Tetragonal PbY2ZrO6 from first principles

PbY2ZrO6 was built from BaSc2ZrO6 (I-42m; itself made from LaAlO3 by substitution) by replacing Ba by Pb, then replacing Sc by Y.

How was it computed?
The geometry is from PBEsol (VASP, 520 eV cutoff) under symmetry constraints. Values from the machine-learned potential SevenNet-l3i5 follow a separate relaxation.

Computing times, on virtual CPUs of a shared server
Method | k-points | One run
PBEsol (VASP) | 6×6×6 | 4.8 min on 1 CPU
SevenNet-l3i5 | n/a | under 1 s on 1 CPU
One run is the wall time to compute the 10-atom cell from scratch, at fixed geometry with those k-points, plus any analysis of its bands, orbitals and charges, which differs between methods.

A machine-learned potential finds that this structure, once disturbed, distorts and gains at least 247 meV per atom. Spin-orbit coupling is left out of the properties listed below, though the crystal holds Pb.

Where are the atoms?
The crystal is tetragonal (I-42m). Its primitive cell in extended XYZ format, in Å:
10
Lattice="-2.8454 2.8454 4.3985 2.8454 -2.8454 4.3985 2.8454 2.8454 -4.3985" pbc="T T T"
O 1.935 1.935 2.776
O 0.911 0.911 7.174
O 0.911 -0.911 1.623
O -0.911 0.911 1.623
O 0 2.845 0
O 2.845 0 0
Y 0 2.845 2.199
Y 2.845 0 2.199
Zr 0 0 0
Pb 0 0 4.398

Y has 6 O at 2.20 to 2.21 Å; Zr has 4 O at 2.07 Å.

What does the calculation predict?
Property | Method and value
Band gap (eV) | PBEsol gives 2.31
Formation energy (eV/atom) | PBEsol gives −2.797, SevenNet-l3i5 gives −2.669
Volume per atom (Å³) | PBEsol gives 14.24, SevenNet-l3i5 gives 15.09
Harmonic-mean hole mass (m_e) | PBEsol gives 1.56

In PBEsol the gap is direct; the valence edge is mainly O p; the conduction edge is mainly Zr d and Pb p.

What is known of its stability?
At 0 K, SevenNet-l3i5 finds it unstable, with imaginary vibration at the zone centre (down to 256i cm⁻¹).